Relaxed structures: FeCo3Pd

The Fe and Pd atoms of FeCo3Pd were arranged in different patterns on the sites that they share. All patterns used one cell of 20 atoms with 8 of these sites, and the atoms and the lattice relaxed.

FeCo3Pd (P1), Cm order, spin-polarized, relaxed in PBEsol:
20
Lattice="-4.1917 -3.8367 0.0237 -1.1128 3.8366 -5.3729 3.0799 -2.5589 -5.3976" pbc="T T T"
Co 1.942 1.277 -10.71
Fe -0.328 -1.28 -9.741
Co -2.633 -1.28 -8.66
Co 1.559 -0.001 -8.684
Pd -0.711 -2.559 -7.517
Pd -0.711 -0.001 -7.517
Co -2.978 -2.558 -6.385
Co 1.214 -1.28 -6.408
Co -2.978 0 -6.384
Co -1.137 -3.838 -5.313
Co -1.137 -1.28 -5.312
Co -1.137 1.278 -5.312
Fe 0.784 -2.558 -4.367
Fe 0.784 0 -4.367
Fe -3.408 -1.279 -4.343
Co -1.52 -2.558 -3.287
Co -1.521 0 -3.286
Pd -3.79 -2.558 -2.12
Pd 0.402 -1.279 -2.144
Co -1.865 -1.279 -1.011

FeCo3Pd (P-1), P-1 order with 75% unlike pairs, spin-polarized, relaxed in PBEsol:
{"group": "P-1", "cell": {"a": 4.4, "b": 5.114, "c": 5.621, "alpha": 103.2, "beta": 96.69, "gamma": 107.03}, "sites": [["Co", "2i", 0.0087, 0.2628, 0.0034], ["Co", "2i", 0.1827, 0.6394, 0.3927], ["Co", "2i", 0.1919, 0.155, 0.396], ["Fe", "2i", 0.3999, 0.549, 0.7864], ["Pd", "2i", 0.4006, 0.052, 0.7912]]}
